Relaxed structures: HfHgS2

In HfHgS2, every S atom was replaced by Se or Te. Each began in the structure of HfHgS2, and the atoms and the lattice relaxed within its symmetry.

HfHgS2 (P3m1), relaxed in PBEsol (VASP):
{"group": "P3m1", "cell": {"a": 3.548, "c": 9.018}, "sites": [["Hf", "1b", "1/3", "2/3", 0.4811], ["Hg", "1a", 0, 0, 0.0028], ["S", "1a", 0, 0, 0.6439], ["S", "1c", "2/3", "1/3", 0.3178]]}

HfHgSe2 (P3m1), relaxed in PBEsol (VASP):
{"group": "P3m1", "cell": {"a": 3.666, "c": 9.321}, "sites": [["Hf", "1b", "1/3", "2/3", 0.4796], ["Hg", "1a", 0, 0, 0.0073], ["Se", "1a", 0, 0, 0.6503], ["Se", "1c", "2/3", "1/3", 0.3084]]}

HfHgTe2 (P3m1), unstable to distortion according to a learned potential, relaxed in PBEsol (VASP):
{"group": "P3m1", "cell": {"a": 3.833, "c": 9.812}, "sites": [["Hf", "1b", "1/3", "2/3", 0.4775], ["Hg", "1a", 0, 0, 0.0134], ["Te", "1a", 0, 0, 0.6612], ["Te", "1c", "2/3", "1/3", 0.2935]]}

HfHgSe2 (P3m1), held on the lattice of HfHgS2, relaxed in r2SCAN (VASP):
{"group": "P3m1", "cell": {"a": 3.616, "c": 9.466}, "sites": [["Hf", "1b", "1/3", "2/3", 0.4806], ["Hg", "1a", 0, 0, 0.004], ["Se", "1a", 0, 0, 0.6506], ["Se", "1c", "2/3", "1/3", 0.3104]]}

HfHgSe2 (P3m1), held on the lattice of HfHgS2, relaxed in PBEsol (VASP):
{"group": "P3m1", "cell": {"a": 3.548, "c": 9.015}, "sites": [["Hf", "1b", "1/3", "2/3", 0.4804], ["Hg", "1a", 0, 0, 0.0053], ["Se", "1a", 0, 0, 0.662], ["Se", "1c", "2/3", "1/3", 0.2979]]}
